NiSnSe (P213)

This crystal was derived from PtSnSe (P213) by replacing Pt by Ni.

Method
PBE: plane-wave DFT (VASP), gave the structure
MACE-MPA-0: machine-learned potential, relaxed for itself

Computing times, on virtual CPUs of a shared server
Method | k-points | One run
PBE (VASP) | 5×5×5 | 3.4 min on 1 CPU
MACE-MPA-0 | n/a | under 1 s on 1 CPU
One run is the wall time to compute the 12-atom cell from scratch, at fixed geometry with those k-points, plus any analysis of its bands, orbitals and charges, which differs between methods.

The density of states is a broadened average over interpolated bands, and can be 20% or more from the value at the Fermi level itself. The properties listed below are for a state with no moment on Ni.

Structure
The crystal is cubic (P213). Its primitive cell in POSCAR format:
NiSnSe
1.0
6.1099 0 0
0 6.1099 0
0 0 6.1099
Se Sn Ni
4 4 4
Direct
0.1305 0.8695 0.3695
0.8695 0.3695 0.1305
0.3695 0.1305 0.8695
0.6305 0.6305 0.6305
0.8704 0.1296 0.6296
0.1296 0.6296 0.8704
0.6296 0.8704 0.1296
0.3704 0.3704 0.3704
0.5156 0.4844 0.9844
0.4844 0.9844 0.5156
0.9844 0.5156 0.4844
0.0156 0.0156 0.0156

Properties
Method | Formation energy (eV/atom) | Volume per atom (Å³) | Bulk modulus (GPa) | Density of states within 0.4 eV of E_F (states/eV per atom)
PBE | −0.338 | 19.01 | n/a | 0.37
MACE-MPA-0 | −0.322 | 18.90 | 89 | n/a

It has no band gap in PBE, and the states at the Fermi level are mainly Ni d and Se p.

Stability
At 0 K, MACE-MPA-0 finds no imaginary vibration at the zone centre.